Computed properties of Na3HgF6 (R3)

The starting structure is a calculated one from the Alexandria database (agm005993090).

How was it computed?
The geometry is from r2SCAN (500 eV cutoff) under symmetry constraints. Values from the hybrid HSE06, PBEsol and the machine-learned potential PET-MAD-S 1.6 follow a separate relaxation.

Computing times, on virtual CPUs of a shared AMD EPYC server
Method | k-points | One run
r2SCAN | 7×7×7 | 93 s on 1 CPU
PBEsol | 7×7×7 | 63 s on 1 CPU
r2SCAN+D3(BJ)-ATM | 7×7×7 | 56 s on 1 CPU
HSE06 | 7×7×7 | 65 s on 8 CPUs
HSE12s | 7×7×7 | 76 s on 6 CPUs
PET-MAD-S 1.6 | n/a | under 1 s on 1 CPU
One run is the wall time to compute the 10-atom cell from scratch, at fixed geometry with those k-points, plus any analysis of its bands, orbitals and charges, which differs between methods.

HSE06 tends to make a metal's bands too wide and its moments too large, so a GGA is often nearer to measurement. The density of states is a broadened average over interpolated bands, and can be 20% or more from the value at the Fermi level itself. A review of the runs doubts the density of states, as the average over energy may be far from the value at the Fermi level itself, and can even change the other way. A review of the runs doubts the band gap and density of states, as a missing or small moment may come from starting with too little spin, or none.

Where are the atoms?
Trigonal, R3 (No. 146, hexagonal axes), with a = 5.731 Å, c = 15.043 Å
F 9b (0.3138, 0.0226, 0.1053), 9b (0.3268, 0.3720, 0.2741)
Na 3a (0, 0, 0.9996), 3a (0, 0, 0.2088), 3a (0, 0, 0.4950)
Hg 3a (0, 0, 0.7027)

What does the calculation predict?
Property | Method and value
Formation energy (eV/atom) | r2SCAN gives −2.261, HSE06 gives −2.076, PBEsol gives −2.079, PET-MAD-S 1.6 gives −2.294
Volume per atom (Å³) | r2SCAN gives 14.26, HSE06 gives 14.68, PBEsol gives 14.54, PET-MAD-S 1.6 gives 14.21
Bulk modulus (GPa) | PET-MAD-S 1.6 gives 45
Density of states at E_F (states/eV per atom) | r2SCAN gives 1.02, HSE06 gives 0.94, PBEsol gives 1.02
Highest phonon at Γ (cm⁻¹) | r2SCAN gives 409, HSE06 gives 408, PBEsol gives 401, PET-MAD-S 1.6 gives 434

It has no band gap in r2SCAN, and the states at the Fermi level are mainly F p and Hg d. It has none in HSE06 or HSE12s either.

What is known of its stability?
At 0 K, r2SCAN finds no imaginary vibration at the zone centre, though PBEsol finds almost no stiffness against one strain.